Relaxed structures: InGa5N5As

In InGa5N5As, every In atom was replaced by Al or Sb. Each began in the structure of InGa5N5As, and the atoms and the lattice relaxed within its symmetry.

InGa5N5As (P3m1), unstable to distortion according to a learned potential, relaxed in r2SCAN+rVV10 (VASP):
{"group": "P3m1", "cell": {"a": 3.154, "c": 19.166}, "sites": [["As", "1a", 0, 0, 0.5643], ["Ga", "1a", 0, 0, 0.1613], ["Ga", "1a", 0, 0, 0.4341], ["Ga", "1a", 0, 0, 0.8897], ["Ga", "1c", "2/3", "1/3", 0.0255], ["Ga", "1c", "2/3", "1/3", 0.2971], ["In", "1c", "2/3", "1/3", 0.7407], ["N", "1a", 0, 0, 0.2631], ["N", "1a", 0, 0, 0.9917], ["N", "1c", "2/3", "1/3", 0.1273], ["N", "1c", "2/3", "1/3", 0.3989], ["N", "1c", "2/3", "1/3", 0.8562]]}

InGa5N5As (P3m1), unstable to distortion according to a learned potential, relaxed in rev-vdW-DF2 (VASP):
{"group": "P3m1", "cell": {"a": 3.176, "c": 19.239}, "sites": [["As", "1a", 0, 0, 0.5659], ["Ga", "1a", 0, 0, 0.1613], ["Ga", "1a", 0, 0, 0.4348], ["Ga", "1a", 0, 0, 0.889], ["Ga", "1c", "2/3", "1/3", 0.0251], ["Ga", "1c", "2/3", "1/3", 0.2974], ["In", "1c", "2/3", "1/3", 0.7393], ["N", "1a", 0, 0, 0.2634], ["N", "1a", 0, 0, 0.9913], ["N", "1c", "2/3", "1/3", 0.1273], ["N", "1c", "2/3", "1/3", 0.3995], ["N", "1c", "2/3", "1/3", 0.8556]]}

AlGa5N5As (P3m1), relaxed in r2SCAN+rVV10 (VASP):
{"group": "P3m1", "cell": {"a": 3.283, "c": 16.475}, "sites": [["Al", "1c", "2/3", "1/3", 0.6996], ["As", "1a", 0, 0, 0.6203], ["Ga", "1a", 0, 0, 0.1613], ["Ga", "1a", 0, 0, 0.4716], ["Ga", "1a", 0, 0, 0.8512], ["Ga", "1c", "2/3", "1/3", 0.0063], ["Ga", "1c", "2/3", "1/3", 0.3163], ["N", "1a", 0, 0, 0.2803], ["N", "1a", 0, 0, 0.9693], ["N", "1c", "2/3", "1/3", 0.1248], ["N", "1c", "2/3", "1/3", 0.436], ["N", "1c", "2/3", "1/3", 0.8131]]}

AlGa5N5As (P3m1), relaxed in rev-vdW-DF2 (VASP):
{"group": "P3m1", "cell": {"a": 3.29, "c": 16.76}, "sites": [["Al", "1c", "2/3", "1/3", 0.7028], ["As", "1a", 0, 0, 0.6196], ["Ga", "1a", 0, 0, 0.1611], ["Ga", "1a", 0, 0, 0.4691], ["Ga", "1a", 0, 0, 0.853], ["Ga", "1c", "2/3", "1/3", 0.0072], ["Ga", "1c", "2/3", "1/3", 0.315], ["N", "1a", 0, 0, 0.279], ["N", "1a", 0, 0, 0.9699], ["N", "1c", "2/3", "1/3", 0.1245], ["N", "1c", "2/3", "1/3", 0.4339], ["N", "1c", "2/3", "1/3", 0.8147]]}

SbGa5N5As (P3m1), unstable to distortion according to a learned potential, relaxed in rev-vdW-DF2 (VASP):
{"group": "P3m1", "cell": {"a": 3.193, "c": 18.729}, "sites": [["As", "1a", 0, 0, 0.576], ["Ga", "1a", 0, 0, 0.1621], ["Ga", "1a", 0, 0, 0.4427], ["Ga", "1a", 0, 0, 0.8825], ["Ga", "1c", "2/3", "1/3", 0.0224], ["Ga", "1c", "2/3", "1/3", 0.3019], ["N", "1a", 0, 0, 0.2664], ["N", "1a", 0, 0, 0.987], ["N", "1c", "2/3", "1/3", 0.1267], ["N", "1c", "2/3", "1/3", 0.4061], ["N", "1c", "2/3", "1/3", 0.8472], ["Sb", "1c", "2/3", "1/3", 0.729]]}
